Crystal record: Ta2Pt3 (Immm)

Ta2Pt3 was built from Nb2Pt3 (Immm) by replacing Nb by Ta.

How was it computed?
We optimised the atoms and lattice with plane-wave r2SCAN in VASP, keeping the symmetry. For comparison we relaxed it with the machine-learned potential PET-MAD-S 1.6.

Computing times, on virtual CPUs of a shared Intel Xeon server
Method | k-points | One run
r2SCAN (VASP) | 14×14×14 | not given
r2SCAN (GPAW) | 14×14×14 | 27 min on 8 CPUs
SCAN+rVV10 (VASP) | 14×14×14 | not given
LAK (VASP) | 14×14×14 | not given
PET-MAD-S 1.6 | n/a | 1 s on 1 CPU
One run is the wall time to compute the 5-atom cell from scratch, at fixed geometry with those k-points, plus any analysis of its bands, orbitals and charges, which differs between methods.

The density of states is a broadened average over interpolated bands, and can be 20% or more from the value at the Fermi level itself.

Where are the atoms?
The crystal is orthorhombic (Immm). Its primitive cell in JSON:
{"lattice_angstrom": [[-2.8084, 0.0, 0.0], [0.0, 4.0, 0.0], [1.4042, -2.0, -7.1499]], "species": ["Ta", "Ta", "Pt", "Pt", "Pt"], "fractional": [[0.607, 0.607, 0.2139], [0.393, 0.393, 0.7861], [0.0, 0.0, 0.0], [0.8025, 0.8025, 0.605], [0.1975, 0.1975, 0.395]]}

What does the calculation predict?
Property | Method and value
Formation energy (eV/atom) | r2SCAN gives −0.736, PET-MAD-S 1.6 gives −0.721
Volume per atom (Å³) | r2SCAN gives 16.06, PET-MAD-S 1.6 gives 15.99
Bulk modulus (GPa) | PET-MAD-S 1.6 gives 224
Density of states at E_F (states/eV per atom) | r2SCAN gives 0.51

It has no band gap in r2SCAN, and the states at the Fermi level are mainly Ta d and Pt d.

What is known of its stability?
At 0 K, PET-MAD-S 1.6 finds no imaginary vibration in a supercell of 40 atoms.